Relaxed structures: Mo2O2ICl7

Hydrostatic pressure was applied to Mo2O2ICl7. The atoms and the lattice relaxed at each pressure.

Mo2O2ICl7 (P1), at 0.5 GPa, relaxed in r2SCAN+rVV10 (VASP):
12
Lattice="-2.1275 6.0473 0.0052 -2.0092 0.1812 5.8721 7.8987 0.0214 0.0017" pbc="T T T"
Mo 1.801 6.046 0.025
Mo 5.748 6.019 0.023
O 5.63 0.027 0.083
Cl 5.4 4.045 1.168
Cl 1.452 4.081 1.163
Cl 3.468 1.174 1.94
Cl -0.278 1.086 1.997
Cl -0.433 5.093 3.922
Cl 3.286 5.074 3.938
I 5.487 2.435 4.592
Cl 1.583 2.144 4.738
O -2.459 6.163 5.819

Mo2O2ICl7 (P1), at 0.5 GPa, relaxed in rev-vdW-DF2 (VASP):
12
Lattice="-2.1211 6.0517 -0.005 -1.9969 0.1735 5.8827 7.8426 0.0101 -0.0008" pbc="T T T"
Mo 1.758 6.044 0.012
Mo 5.677 6.012 0.015
O 3.482 6.059 0.065
Cl 1.424 4.062 1.147
Cl 5.369 4.019 1.152
Cl -0.288 1.09 2.012
Cl 3.461 1.167 1.959
Cl -0.463 5.085 3.906
Cl 3.272 5.06 3.92
I 5.441 2.432 4.598
Cl 1.581 2.149 4.75
O -2.441 6.174 5.832

Mo2O2ICl7 (P1), at 1 GPa, relaxed in r2SCAN+rVV10 (VASP):
12
Lattice="-2.1138 5.9799 0.0002 -2.0008 0.1726 5.8124 7.8686 0.0286 0.0023" pbc="T T T"
Mo 1.796 5.984 0.021
Mo 5.728 5.958 0.017
O 5.612 0.036 0.09
Cl 1.455 4.015 1.153
Cl 5.386 3.982 1.16
Cl 3.445 1.175 1.941
Cl -0.271 1.082 1.997
Cl -0.412 5.026 3.856
Cl 3.269 5.01 3.872
I 5.468 2.429 4.538
Cl 1.572 2.143 4.684
O -2.439 6.083 5.749

Mo2O2ICl7 (P1), at 1 GPa, relaxed in rev-vdW-DF2 (VASP):
12
Lattice="-2.1082 5.9848 -0.0107 -1.9882 0.1648 5.8189 7.8155 0.0172 0.0015" pbc="T T T"
Mo 1.754 5.983 0.009
Mo 5.659 5.952 0.01
O 5.587 0.017 0.079
Cl 1.427 3.996 1.137
Cl 5.357 3.956 1.146
Cl -0.279 1.087 2.011
Cl 3.437 1.169 1.961
Cl -0.438 5.018 3.837
Cl 3.257 4.995 3.851
I 5.425 2.425 4.54
Cl 1.573 2.147 4.693
O -2.421 6.094 5.756

Mo2O2ICl7 (P1), at 2 GPa, relaxed in r2SCAN+rVV10 (VASP):
12
Lattice="-2.0945 5.879 -0.011 -1.9884 0.1568 5.719 7.8195 0.0363 0.0021" pbc="T T T"
Mo 1.785 5.89 0.011
Mo 5.693 5.865 0.004
O 5.583 0.048 0.098
Cl 1.457 3.914 1.132
Cl 5.357 3.884 1.142
Cl 3.411 1.175 1.942
Cl -0.26 1.076 1.998
Cl -0.386 4.922 3.75
Cl 3.241 4.91 3.763
I 5.437 2.414 4.455
Cl 1.555 2.136 4.601
O -2.41 5.959 5.637

Mo2O2ICl7 (P1), at 2 GPa, relaxed in rev-vdW-DF2 (VASP):
12
Lattice="-2.0881 5.8798 -0.0201 -1.9766 0.1499 5.7196 7.7705 0.0274 0.0013" pbc="T T T"
Mo 1.745 5.886 0.001
Mo 5.628 5.857 -0.002
O 5.56 0.033 0.088
Cl 1.432 3.893 1.118
Cl 5.333 3.856 1.128
Cl -0.265 1.078 2.013
Cl 3.403 1.171 1.962
Cl -0.406 4.911 3.727
Cl 3.23 4.894 3.738
I 5.398 2.413 4.451
Cl 1.554 2.142 4.604
O -2.392 5.967 5.639
